Relaxed structures: ZnSnO3

A uniaxial stress strained ZnSnO3 along [0001]. Positive strain is tensile. The atoms and the rest of the lattice relaxed, so that the only stress is the imposed one.

ZnSnO3 (R-3), relaxed in HSE06 (VASP):
{"group": "R-3", "cell": {"a": 5.301, "c": 14.138}, "sites": [["O", "18f", 0.0091, 0.307, 0.2526], ["Sn", "6c", 0, 0, 0.3498], ["Zn", "6c", 0, 0, 0.1352]]}

ZnSnO3 (R-3), relaxed in PBEsol+D3 (SIESTA):
{"group": "R-3", "cell": {"a": 5.338, "c": 13.885}, "sites": [["O", "18f", 0.0042, 0.7036, 0.2497], ["Sn", "6c", 0, 0, 0.354], ["Zn", "6c", 0, 0, 0.135]]}

ZnSnO3 (R-3), -1% uniaxial strain along [0001], relaxed in HSE06 (VASP):
{"group": "R-3", "cell": {"a": 5.313, "c": 13.996}, "sites": [["O", "18f", 0.009, 0.3068, 0.2523], ["Sn", "6c", 0, 0, 0.3502], ["Zn", "6c", 0, 0, 0.1347]]}

ZnSnO3 (R-3), -1% uniaxial strain along [0001], relaxed in PBEsol (Quantum ESPRESSO):
{"group": "R-3", "cell": {"a": 5.324, "c": 13.893}, "sites": [["O", "18f", 0.0067, 0.3048, 0.251], ["Sn", "6c", 0, 0, 0.3512], ["Zn", "6c", 0, 0, 0.1342]]}

ZnSnO3 (R-3), -1% uniaxial strain along [0001], relaxed in PBEsol+D3 (SIESTA):
{"group": "R-3", "cell": {"a": 5.351, "c": 13.744}, "sites": [["O", "18f", 0.0043, 0.7036, 0.2495], ["Sn", "6c", 0, 0, 0.3544], ["Zn", "6c", 0, 0, 0.134]]}

ZnSnO3 (R-3), -2% uniaxial strain along [0001], relaxed in HSE06 (VASP):
{"group": "R-3", "cell": {"a": 5.324, "c": 13.855}, "sites": [["O", "18f", 0.009, 0.7024, 0.2521], ["Sn", "6c", 0, 0, 0.3506], ["Zn", "6c", 0, 0, 0.134]]}

ZnSnO3 (R-3), -2% uniaxial strain along [0001], relaxed in PBEsol (Quantum ESPRESSO):
{"group": "R-3", "cell": {"a": 5.336, "c": 13.753}, "sites": [["O", "18f", 0.0067, 0.3047, 0.2508], ["Sn", "6c", 0, 0, 0.3516], ["Zn", "6c", 0, 0, 0.1334]]}

ZnSnO3 (R-3), -2% uniaxial strain along [0001], relaxed in r2SCAN (VASP):
{"group": "R-3", "cell": {"a": 5.334, "c": 13.795}, "sites": [["O", "18f", 0.0072, 0.7017, 0.2513], ["Sn", "6c", 0, 0, 0.3512], ["Zn", "6c", 0, 0, 0.1342]]}

ZnSnO3 (R-3), -2% uniaxial strain along [0001], relaxed in PBEsol+D3 (SIESTA):
{"group": "R-3", "cell": {"a": 5.363, "c": 13.605}, "sites": [["O", "18f", 0.0043, 0.7037, 0.2492], ["Sn", "6c", 0, 0, 0.3547], ["Zn", "6c", 0, 0, 0.1332]]}

ZnSnO3 (R-3), -3% uniaxial strain along [0001], relaxed in HSE06 (VASP):
{"group": "R-3", "cell": {"a": 5.336, "c": 13.714}, "sites": [["O", "18f", 0.009, 0.7025, 0.2518], ["Sn", "6c", 0, 0, 0.351], ["Zn", "6c", 0, 0, 0.1334]]}

ZnSnO3 (R-3), -3% uniaxial strain along [0001], relaxed in PBEsol (Quantum ESPRESSO):
{"group": "R-3", "cell": {"a": 5.349, "c": 13.613}, "sites": [["O", "18f", 0.0066, 0.3046, 0.2505], ["Sn", "6c", 0, 0, 0.352], ["Zn", "6c", 0, 0, 0.1325]]}

ZnSnO3 (R-3), -3% uniaxial strain along [0001], relaxed in r2SCAN (VASP):
{"group": "R-3", "cell": {"a": 5.347, "c": 13.654}, "sites": [["O", "18f", 0.0073, 0.3055, 0.2511], ["Sn", "6c", 0, 0, 0.3515], ["Zn", "6c", 0, 0, 0.1331]]}

ZnSnO3 (R-3), -3% uniaxial strain along [0001], relaxed in PBEsol+D3 (SIESTA):
{"group": "R-3", "cell": {"a": 5.376, "c": 13.467}, "sites": [["O", "18f", 0.0043, 0.7036, 0.249], ["Sn", "6c", 0, 0, 0.355], ["Zn", "6c", 0, 0, 0.1323]]}

ZnSnO3 (R-3), -3% uniaxial strain along [0001], other dimensions held, relaxed in HSE06 (VASP):
{"group": "R-3", "cell": {"a": 5.302, "c": 13.714}, "sites": [["O", "18f", 0.0085, 0.7025, 0.2516], ["Sn", "6c", 0, 0, 0.3513], ["Zn", "6c", 0, 0, 0.1342]]}

ZnSnO3 (R-3), -3% uniaxial strain along [0001], other dimensions held, relaxed in PBEsol (Quantum ESPRESSO):
{"group": "R-3", "cell": {"a": 5.312, "c": 13.613}, "sites": [["O", "18f", 0.0062, 0.3041, 0.2503], ["Sn", "6c", 0, 0, 0.3522], ["Zn", "6c", 0, 0, 0.1333]]}

ZnSnO3 (R-3), -3% uniaxial strain along [0001], other dimensions held, relaxed in r2SCAN (VASP):
{"group": "R-3", "cell": {"a": 5.31, "c": 13.654}, "sites": [["O", "18f", 0.0068, 0.7018, 0.2509], ["Sn", "6c", 0, 0, 0.3518], ["Zn", "6c", 0, 0, 0.1339]]}

ZnSnO3 (R-3), -3% uniaxial strain along [0001], other dimensions held, relaxed in PBEsol+D3 (SIESTA):
{"group": "R-3", "cell": {"a": 5.338, "c": 13.467}, "sites": [["O", "18f", 0.0039, 0.7035, 0.2489], ["Sn", "6c", 0, 0, 0.3551], ["Zn", "6c", 0, 0, 0.1327]]}
